PbCr2O4 (Ama2)

The starting structure is that of PbGa2O4 (Ama2), with Ga replaced by Cr.

VASP relaxed the atoms and the lattice in PBE+U, with PBE PAW potentials (O, Cr_pv, Pb_d), a 520 eV cutoff, Gaussian smearing of 0.05 eV, U = 3.7 eV on Cr d and 3×5×5 k-points along the computed cell's own vectors. r2SCAN was run once at that geometry, with no U, from the same starting spins. Its potential for Cr has the 3p shell in the core. The spins are collinear and spin–orbit coupling is left out, so no moment has an orbital part. An atom's moment is the part within a sphere round it, so the atoms' moments needn't add up to the cell's. In a test, such moments on V to Ni lay typically 0.2 to 0.4 μB from measured ordered moments. In a test, a search of spin orders like the one below ended with antiparallel spins for three in four known antiferromagnets, and with parallel ones for seven in eight ferromagnets.

Computing times, on virtual CPUs of a shared Intel Xeon server
Method | k-points | Work | Runs | Total CPU time
PBE+U (VASP) | 3×5×5 | 1 cell of 14 atoms, relaxed | 12 | 5.9 h
r2SCAN (VASP) | 3×5×5 | 1 cell of 14 atoms, fixed geometry | 1 | 35 min
A total includes any relaxation, mostly from another method's geometry, and further runs for band edges, spin states, other properties or references, whose cells and meshes can differ.

A machine-learned potential finds that the relaxed structure, once disturbed, distorts and gains about 13 meV per atom or more. The PBE+U formation energy is against the pure elements, each relaxed by the same method but with no U on Cr. It includes the fitted corrections of Wang et al. (2021) that the Materials Project uses: −0.687 eV for each O and −1.999 eV for each Cr. In a test on known compounds, such values lay typically 0.05 eV per atom from measured enthalpies, and over 0.18 in one case of ten. It doesn't show whether the crystal is stable against other compounds.

The crystal is orthorhombic, Ama2 (No. 40), with a = 8.512 Å, b = 10.489 Å, c = 5.244 Å. These and the sites are of the conventional cell, and the computed one has 14 atoms.

Element | Site | Position | Spin moment in PBE+U (μB) | Spin moment in r2SCAN (μB)
O | 4b | 1/4, 0.1688, 0.3240 | −0.05 | −0.04
O | 4a | 0, 0, 0.3178 | −0.06 | −0.05
O | 8c | 0.0543, 0.1867, 0.8241 | −0.06 | −0.04
Cr | 8c | 0.0416, 0.1636, 0.4592 | 2.96 | 2.91
Pb | 4b | 1/4, 0.0380, 0.9833 | 0.03 | 0.03

Property | Method and value
Net spin moment of the 14-atom cell | PBE+U gives 12.00 μB, r2SCAN gives 11.99 μB
Formation energy | PBE+U gives −1.737 eV/atom
Volume | PBE+U gives 16.72 Å³ per atom

In PBE+U the state given has parallel spins, and a gap at the computed k-points. Its spins started with sizes of 4 μB on Cr. The crystal was first relaxed from a start with parallel spins, and two other patterns of signs were then tried at that geometry. The first state is the one given. The nearest other had antiparallel spins that cancel, and lay 6 meV per atom of Cr above it. So small a difference leaves the true order open. The relaxation kept the symmetry of the atoms and their starting spins. Any distortions of under 0.02 Å were then averaged out.